Trigonal Nb3VCN3 from first principles

The starting structure is that of NbN (Fm-3m), with 1/4 of the N replaced by C and 1/4 of the Nb replaced by V in one ordered arrangement.

The geometry is from r2SCAN (our DFT code, 500 eV cutoff) under symmetry constraints. Single-point runs followed with the hybrid HSE06 (our DFT code). Values from PBEsol (our DFT code) and the machine-learned potential SevenNet-l3i5 follow a separate relaxation.

Computing times, on virtual CPUs of a shared Intel Xeon server
Method | k-points | One run
r2SCAN (our DFT code) | 14×14×14 | 2.6 min on 2 CPUs
r2SCAN (VASP) | 14×14×14 | not given
PBEsol (our DFT code) | 14×14×14 | 2.4 min on 2 CPUs
r2SCAN+rVV10 (our DFT code) | 14×14×14 | 1.9 min on 2 CPUs
OFR2 (VASP) | 14×14×14 | not given
HSE06 (our DFT code) | 13×13×13 | 2.3 min on 16 CPUs
SevenNet-l3i5 | n/a | 1.1 s on 1 CPU
PBEsol+DMFT (w2dynamics) | 12×12×12 | not given
One run is the wall time to compute the 8-atom cell from scratch, at fixed geometry with those k-points, plus any analysis of its bands, orbitals and charges, which differs between methods. DMFT's k-points and times are for primitive cells, which can have fewer atoms, and one run covers its bands and all the iterations of its loop.

The formation energy's elemental references include diamond-cubic C. HSE06 tends to make a metal's bands too wide and its moments too large, so a GGA is often nearer to measurement. The density of states is a broadened average over interpolated bands, and can be 20% or more from the value at the Fermi level itself.

The crystal is trigonal (R3m). Its primitive cell in fractional coordinates:
a, b, c = 3.107, 3.107, 10.147 Å; α, β, γ = 98.81°, 90°, 120°
C 0.7485 0.4969 0.2454
N 0.9965 0.9931 0.9896
N 0.5037 0.0074 0.511
N 0.2552 0.5104 0.7656
V 0.6192 0.2385 0.8577
Nb 0.3745 0.749 0.1234
Nb 0.1217 0.2433 0.365
Nb 0.8807 0.7615 0.6422

At 0 K, PBEsol finds no imaginary vibration at the zone centre, though SevenNet-l3i5 finds it unstable, with imaginary vibration in a supercell of 32 atoms (down to 162i cm⁻¹).

Property | r2SCAN | HSE06 | PBEsol | SevenNet-l3i5
Formation energy (eV/atom) | −1.019 | n/a | −1.020 | −0.828
Volume per atom (Å³) | 10.44 | n/a | 10.20 | 10.63
Bulk modulus (GPa) | n/a | n/a | 296 | 276
Density of states at E_F (states/eV per atom) | 0.49 | 0.37 | 0.53 | n/a
Shear modulus (GPa) | n/a | n/a | 146 | 83
Debye temperature from elasticity (K) | n/a | n/a | 662 | 507

It has no band gap in r2SCAN, and the states at the Fermi level are mainly V d and Nb d. It has none in HSE06 either. Dynamical mean-field theory (PBEsol+DMFT in w2dynamics; U = 3.1 eV and J = 0.48 eV on Nb d; U = 5.8 eV and J = 0.64 eV on V d; a static U of 6 eV on N p) describes the paramagnet at 600 K. Such results depend on U and J, and some true Mott insulators stay metals. The paramagnet is a metal whose quasiparticles are damped, so its mass enhancement is rough. It has a mass enhancement of 1.8 and unscreened d moments of up to 1.0 μB.